Relaxed structures: AuAgIn3Sn

Hydrostatic pressure was applied to AuAgIn3Sn. The atoms and the lattice relaxed at each pressure.

AuAgIn3Sn (Pmm2), relaxed in GAM (VASP):
{"group": "Pmm2", "cell": {"a": 4.922, "b": 4.922, "c": 6.82}, "sites": [["Ag", "1a", 0, 0, 0.0008], ["Au", "1d", 0.5, 0.5, 0.4991], ["In", "1b", 0, 0.5, 0.7476], ["In", "1c", 0.5, 0, 0.2507], ["In", "1c", 0.5, 0, 0.7489], ["Sn", "1b", 0, 0.5, 0.2529]]}

AuAgIn3Sn (Pmm2), relaxed in r2SCAN+SOC (our DFT code):
{"group": "Pmm2", "cell": {"a": 4.678, "b": 4.689, "c": 6.59}, "sites": [["Ag", "1a", 0, 0, 0.9985], ["Au", "1d", 0.5, 0.5, 0.5012], ["In", "1b", 0, 0.5, 0.7486], ["In", "1c", 0.5, 0, 0.2512], ["In", "1c", 0.5, 0, 0.749], ["Sn", "1b", 0, 0.5, 0.2515]]}

AuAgIn3Sn (Pmm2), relaxed in HISS (our DFT code):
{"group": "Pmm2", "cell": {"a": 4.667, "b": 4.683, "c": 6.611}, "sites": [["Ag", "1a", 0, 0, 0.9995], ["Au", "1d", 0.5, 0.5, 0.5007], ["In", "1b", 0, 0.5, 0.7476], ["In", "1c", 0.5, 0, 0.2517], ["In", "1c", 0.5, 0, 0.7486], ["Sn", "1b", 0, 0.5, 0.2519]]}

AuAgIn3Sn (Pmm2), at 1.5 GPa, relaxed in r2SCAN (our DFT code):
{"group": "Pmm2", "cell": {"a": 4.647, "b": 4.657, "c": 6.567}, "sites": [["Ag", "1a", 0, 0, 0.9984], ["Au", "1d", 0.5, 0.5, 0.5015], ["In", "1b", 0, 0.5, 0.7495], ["In", "1c", 0.5, 0, 0.2506], ["In", "1c", 0.5, 0, 0.7495], ["Sn", "1b", 0, 0.5, 0.2506]]}

AuAgIn3Sn (Pmm2), at 1.5 GPa, relaxed in PBEsol (our DFT code):
{"group": "Pmm2", "cell": {"a": 4.628, "b": 4.63, "c": 6.509}, "sites": [["Ag", "1a", 0, 0, 0.9988], ["Au", "1d", 0.5, 0.5, 0.5011], ["In", "1b", 0, 0.5, 0.7498], ["In", "1c", 0.5, 0, 0.2499], ["In", "1c", 0.5, 0, 0.7503], ["Sn", "1b", 0, 0.5, 0.2501]]}

AuAgIn3Sn (Pmm2), at 1.5 GPa, relaxed in GAM (VASP):
{"group": "Pmm2", "cell": {"a": 4.861, "b": 4.862, "c": 6.73}, "sites": [["Ag", "1a", 0, 0, 0.0004], ["Au", "1d", 0.5, 0.5, 0.4995], ["In", "1b", 0, 0.5, 0.7483], ["In", "1c", 0.5, 0, 0.2503], ["In", "1c", 0.5, 0, 0.7494], ["Sn", "1b", 0, 0.5, 0.252]]}

AuAgIn3Sn (Pmm2), at 1.5 GPa, relaxed in r2SCAN+SOC (our DFT code):
{"group": "Pmm2", "cell": {"a": 4.641, "b": 4.652, "c": 6.552}, "sites": [["Ag", "1a", 0, 0, 0.9985], ["Au", "1d", 0.5, 0.5, 0.5013], ["In", "1b", 0, 0.5, 0.749], ["In", "1c", 0.5, 0, 0.2508], ["In", "1c", 0.5, 0, 0.7494], ["Sn", "1b", 0, 0.5, 0.251]]}

AuAgIn3Sn (Pmm2), at 1.5 GPa, relaxed in HSE06 (our DFT code):
{"group": "Pmm2", "cell": {"a": 4.653, "b": 4.669, "c": 6.59}, "sites": [["Ag", "1a", 0, 0, 0.9994], ["Au", "1d", 0.5, 0.5, 0.5007], ["In", "1b", 0, 0.5, 0.7485], ["In", "1c", 0.5, 0, 0.2511], ["In", "1c", 0.5, 0, 0.749], ["Sn", "1b", 0, 0.5, 0.2512]]}

AuAgIn3Sn (Pmm2), at 1.5 GPa, relaxed in HISS (our DFT code):
{"group": "Pmm2", "cell": {"a": 4.632, "b": 4.65, "c": 6.561}, "sites": [["Ag", "1a", 0, 0, 0.9992], ["Au", "1d", 0.5, 0.5, 0.501], ["In", "1b", 0, 0.5, 0.7484], ["In", "1c", 0.5, 0, 0.2513], ["In", "1c", 0.5, 0, 0.749], ["Sn", "1b", 0, 0.5, 0.2511]]}

AuAgIn3Sn (Pmm2), at 3 GPa, relaxed in r2SCAN (our DFT code):
{"group": "Pmm2", "cell": {"a": 4.615, "b": 4.624, "c": 6.529}, "sites": [["Ag", "1a", 0, 0, 0.9983], ["Au", "1d", 0.5, 0.5, 0.5016], ["In", "1b", 0, 0.5, 0.7498], ["In", "1c", 0.5, 0, 0.2502], ["In", "1c", 0.5, 0, 0.7498], ["Sn", "1b", 0, 0.5, 0.2502]]}

AuAgIn3Sn (Pmm2), at 3 GPa, relaxed in PBEsol (our DFT code):
{"group": "Pmm2", "cell": {"a": 4.595, "b": 4.598, "c": 6.476}, "sites": [["Ag", "1a", 0, 0, 0.9987], ["Au", "1d", 0.5, 0.5, 0.5012], ["In", "1b", 0, 0.5, 0.7501], ["In", "1c", 0.5, 0, 0.2496], ["In", "1c", 0.5, 0, 0.7505], ["Sn", "1b", 0, 0.5, 0.2498]]}

AuAgIn3Sn (Pmm2), at 3 GPa, relaxed in GAM (VASP):
{"group": "Pmm2", "cell": {"a": 4.809, "b": 4.81, "c": 6.662}, "sites": [["Ag", "1a", 0, 0, 0.0001], ["Au", "1d", 0.5, 0.5, 0.4999], ["In", "1b", 0, 0.5, 0.7489], ["In", "1c", 0.5, 0, 0.2499], ["In", "1c", 0.5, 0, 0.7498], ["Sn", "1b", 0, 0.5, 0.2514]]}

AuAgIn3Sn (Pmm2), at 3 GPa, relaxed in r2SCAN+SOC (our DFT code):
{"group": "Pmm2", "cell": {"a": 4.609, "b": 4.617, "c": 6.517}, "sites": [["Ag", "1a", 0, 0, 0.9983], ["Au", "1d", 0.5, 0.5, 0.5014], ["In", "1b", 0, 0.5, 0.7493], ["In", "1c", 0.5, 0, 0.2504], ["In", "1c", 0.5, 0, 0.7498], ["Sn", "1b", 0, 0.5, 0.2508]]}

AuAgIn3Sn (Pmm2), at 3 GPa, relaxed in HSE06 (our DFT code):
{"group": "Pmm2", "cell": {"a": 4.619, "b": 4.639, "c": 6.543}, "sites": [["Ag", "1a", 0, 0, 0.9992], ["Au", "1d", 0.5, 0.5, 0.5009], ["In", "1b", 0, 0.5, 0.7491], ["In", "1c", 0.5, 0, 0.251], ["In", "1c", 0.5, 0, 0.7492], ["Sn", "1b", 0, 0.5, 0.2505]]}

AuAgIn3Sn (Pmm2), at 3 GPa, relaxed in HISS (our DFT code):
{"group": "Pmm2", "cell": {"a": 4.6, "b": 4.616, "c": 6.521}, "sites": [["Ag", "1a", 0, 0, 0.9988], ["Au", "1d", 0.5, 0.5, 0.5013], ["In", "1b", 0, 0.5, 0.7488], ["In", "1c", 0.5, 0, 0.251], ["In", "1c", 0.5, 0, 0.7493], ["Sn", "1b", 0, 0.5, 0.2507]]}

AuAgIn3Sn (Pmm2), at 4.5 GPa, relaxed in r2SCAN (our DFT code):
{"group": "Pmm2", "cell": {"a": 4.587, "b": 4.594, "c": 6.495}, "sites": [["Ag", "1a", 0, 0, 0.9982], ["Au", "1d", 0.5, 0.5, 0.5017], ["In", "1b", 0, 0.5, 0.7501], ["In", "1c", 0.5, 0, 0.2499], ["In", "1c", 0.5, 0, 0.7501], ["Sn", "1b", 0, 0.5, 0.25]]}

AuAgIn3Sn (Pmm2), at 4.5 GPa, relaxed in PBEsol (our DFT code):
{"group": "Pmm2", "cell": {"a": 4.567, "b": 4.57, "c": 6.444}, "sites": [["Ag", "1a", 0, 0, 0.9987], ["Au", "1d", 0.5, 0.5, 0.5012], ["In", "1b", 0, 0.5, 0.7504], ["In", "1c", 0.5, 0, 0.2494], ["In", "1c", 0.5, 0, 0.7507], ["Sn", "1b", 0, 0.5, 0.2496]]}

AuAgIn3Sn (Pmm2), at 4.5 GPa, relaxed in GAM (VASP):
{"group": "Pmm2", "cell": {"a": 4.763, "b": 4.765, "c": 6.607}, "sites": [["Ag", "1a", 0, 0, 0.9998], ["Au", "1d", 0.5, 0.5, 0.5002], ["In", "1b", 0, 0.5, 0.7493], ["In", "1c", 0.5, 0, 0.2496], ["In", "1c", 0.5, 0, 0.7501], ["Sn", "1b", 0, 0.5, 0.251]]}

AuAgIn3Sn (Pmm2), at 4.5 GPa, relaxed in r2SCAN+SOC (our DFT code):
{"group": "Pmm2", "cell": {"a": 4.578, "b": 4.588, "c": 6.487}, "sites": [["Ag", "1a", 0, 0, 0.9982], ["Au", "1d", 0.5, 0.5, 0.5016], ["In", "1b", 0, 0.5, 0.7498], ["In", "1c", 0.5, 0, 0.2502], ["In", "1c", 0.5, 0, 0.7499], ["Sn", "1b", 0, 0.5, 0.2504]]}

AuAgIn3Sn (Pmm2), at 4.5 GPa, relaxed in HSE06 (our DFT code):
{"group": "Pmm2", "cell": {"a": 4.592, "b": 4.608, "c": 6.503}, "sites": [["Ag", "1a", 0, 0, 0.999], ["Au", "1d", 0.5, 0.5, 0.5011], ["In", "1b", 0, 0.5, 0.7495], ["In", "1c", 0.5, 0, 0.2506], ["In", "1c", 0.5, 0, 0.7496], ["Sn", "1b", 0, 0.5, 0.2502]]}

AuAgIn3Sn (Pmm2), at 4.5 GPa, relaxed in HISS (our DFT code):
{"group": "Pmm2", "cell": {"a": 4.57, "b": 4.587, "c": 6.487}, "sites": [["Ag", "1a", 0, 0, 0.9986], ["Au", "1d", 0.5, 0.5, 0.5016], ["In", "1b", 0, 0.5, 0.7493], ["In", "1c", 0.5, 0, 0.2507], ["In", "1c", 0.5, 0, 0.7494], ["Sn", "1b", 0, 0.5, 0.2504]]}
